Trigonal InScSeTe2 from first principles

InScSeTe2 was derived from InSbSeTe2 (R3m; itself made from Sb2Te3 by substitution) by replacing Sb by Sc.

VASP relaxed the cell in rVV10, with PBE PAW potentials (Sc_sv, Se, In_d, Te), a 450 eV cutoff, Gaussian smearing of 0.1 eV.

Computing times, on virtual CPUs of a shared Intel Xeon (Granite Rapids) server
Method | k-points | One run
rVV10 (VASP) | 10×10×10 | 4.7 min on 1 CPU
One run is the wall time to compute the 5-atom cell from scratch, at fixed geometry with those k-points, plus any analysis of its bands, orbitals and charges, which differs between methods.

A machine-learned potential finds that this structure, once disturbed, distorts and gains at least 57 meV per atom. Spin-orbit coupling is left out of the properties listed below, though the crystal holds Te. The geometry comes from the rVV10 functional, which tends to make lattice constants too large, by up to about 3%.

Band gap (eV): rVV10 gives 0.03
Formation energy (eV/atom): rVV10 gives −0.764
Volume per atom (Å³): rVV10 gives 29.86

Local-orbital LDA in the program CP2K disagrees on the volume per atom, giving 27.25 Å³.

The crystal is trigonal (R3m). Its primitive cell in JSON:
{"lattice_angstrom": [[2.087, 3.6148, 0.0], [-2.087, 3.6148, 0.0], [0.0, -2.4099, 9.8938]], "species": ["Se", "In", "Sc", "Te", "Te"], "fractional": [[0.005, 0.005, 0.0151], [0.6039, 0.6039, 0.8118], [0.3928, 0.3928, 0.1784], [0.2182, 0.2182, 0.6545], [0.7801, 0.7801, 0.3402]]}

Sc has 3 Se at 2.90 and 3 Te at 2.89 Å; In has 3 Se at 3.14 and 3 Te at 2.87 Å.